Relaxed structures: Zr2Fe

In Zr2Fe, one Fe atom in 8 was replaced by Al, Mn or Cu. All runs used one cell of 24 atoms, in which the atoms and the lattice relaxed.

Zr2Fe (I4/mcm), relaxed in r2SCAN+rVV10:
{"group": "I4/mcm", "cell": {"a": 6.21, "c": 5.724}, "sites": [["Fe", "4a", 0, 0, 0.25], ["Zr", "8h", 0.1806, 0.3194, 0.5]]}

Al substituting for Fe in Zr2Fe (I4/mcm), 1 in 8, relaxed in r2SCAN:
{"group": "I422", "cell": {"a": 8.94, "c": 11.385}, "sites": [["Al", "2b", 0, 0, 0.5], ["Fe", "2a", 0, 0, 0], ["Fe", "4c", 0, 0.5, 0], ["Fe", "4d", 0, 0.5, 0.25], ["Fe", "4e", 0, 0, 0.258], ["Zr", "16k", 0.0713, 0.265, 0.3721], ["Zr", "16k", 0.0725, 0.2456, 0.8752]]}

Al substituting for Fe in Zr2Fe (I4/mcm), 1 in 8, relaxed in PBEsol:
{"group": "I422", "cell": {"a": 8.863, "c": 11.184}, "sites": [["Al", "2b", 0, 0, 0.5], ["Fe", "2a", 0, 0, 0], ["Fe", "4c", 0, 0.5, 0], ["Fe", "4d", 0, 0.5, 0.25], ["Fe", "4e", 0, 0, 0.257], ["Zr", "16k", 0.0732, 0.2639, 0.3721], ["Zr", "16k", 0.0741, 0.2458, 0.8752]]}

Al substituting for Fe in Zr2Fe (I4/mcm), 1 in 8, relaxed in r2SCAN+rVV10:
{"group": "I422", "cell": {"a": 8.914, "c": 11.34}, "sites": [["Al", "2b", 0, 0, 0.5], ["Fe", "2a", 0, 0, 0], ["Fe", "4c", 0, 0.5, 0], ["Fe", "4d", 0, 0.5, 0.25], ["Fe", "4e", 0, 0, 0.258], ["Zr", "16k", 0.0718, 0.2647, 0.3722], ["Zr", "16k", 0.0728, 0.2457, 0.8752]]}

Mn substituting for Fe in Zr2Fe (I4/mcm), 1 in 8, relaxed in r2SCAN:
{"group": "I422", "cell": {"a": 8.809, "c": 11.503}, "sites": [["Fe", "2a", 0, 0, 0], ["Fe", "4c", 0, 0.5, 0], ["Fe", "4d", 0, 0.5, 0.25], ["Fe", "4e", 0, 0, 0.248], ["Mn", "2b", 0, 0, 0.5], ["Zr", "16k", 0.0686, 0.2504, 0.8753], ["Zr", "16k", 0.0698, 0.2496, 0.3747]]}

Mn substituting for Fe in Zr2Fe (I4/mcm), 1 in 8, relaxed in PBEsol:
{"group": "I422", "cell": {"a": 8.744, "c": 11.295}, "sites": [["Fe", "2a", 0, 0, 0], ["Fe", "4c", 0, 0.5, 0], ["Fe", "4d", 0, 0.5, 0.25], ["Fe", "4e", 0, 0, 0.2482], ["Mn", "2b", 0, 0, 0.5], ["Zr", "16k", 0.0707, 0.2504, 0.8753], ["Zr", "16k", 0.0716, 0.2497, 0.3747]]}

Mn substituting for Fe in Zr2Fe (I4/mcm), 1 in 8, relaxed in r2SCAN+rVV10:
{"group": "I422", "cell": {"a": 8.783, "c": 11.461}, "sites": [["Fe", "2a", 0, 0, 0], ["Fe", "4c", 0, 0.5, 0], ["Fe", "4d", 0, 0.5, 0.25], ["Fe", "4e", 0, 0, 0.2481], ["Mn", "2b", 0, 0, 0.5], ["Zr", "16k", 0.069, 0.2503, 0.8753], ["Zr", "16k", 0.0702, 0.2496, 0.3747]]}

Cu substituting for Fe in Zr2Fe (I4/mcm), 1 in 8, relaxed in r2SCAN:
{"group": "I422", "cell": {"a": 8.875, "c": 11.387}, "sites": [["Cu", "2b", 0, 0, 0.5], ["Fe", "2a", 0, 0, 0], ["Fe", "4c", 0, 0.5, 0], ["Fe", "4d", 0, 0.5, 0.25], ["Fe", "4e", 0, 0, 0.2581], ["Zr", "16k", 0.0705, 0.2589, 0.3731], ["Zr", "16k", 0.0716, 0.2475, 0.875]]}

Cu substituting for Fe in Zr2Fe (I4/mcm), 1 in 8, relaxed in PBEsol:
{"group": "I422", "cell": {"a": 8.809, "c": 11.167}, "sites": [["Cu", "2b", 0, 0, 0.5], ["Fe", "2a", 0, 0, 0], ["Fe", "4c", 0, 0.5, 0], ["Fe", "4d", 0, 0.5, 0.25], ["Fe", "4e", 0, 0, 0.259], ["Zr", "16k", 0.073, 0.2475, 0.8747], ["Zr", "16k", 0.073, 0.2585, 0.3733]]}

Cu substituting for Fe in Zr2Fe (I4/mcm), 1 in 8, relaxed in r2SCAN+rVV10:
{"group": "I422", "cell": {"a": 8.85, "c": 11.34}, "sites": [["Cu", "2b", 0, 0, 0.5], ["Fe", "2a", 0, 0, 0], ["Fe", "4c", 0, 0.5, 0], ["Fe", "4d", 0, 0.5, 0.25], ["Fe", "4e", 0, 0, 0.2583], ["Zr", "16k", 0.071, 0.2587, 0.3732], ["Zr", "16k", 0.0718, 0.2476, 0.8749]]}
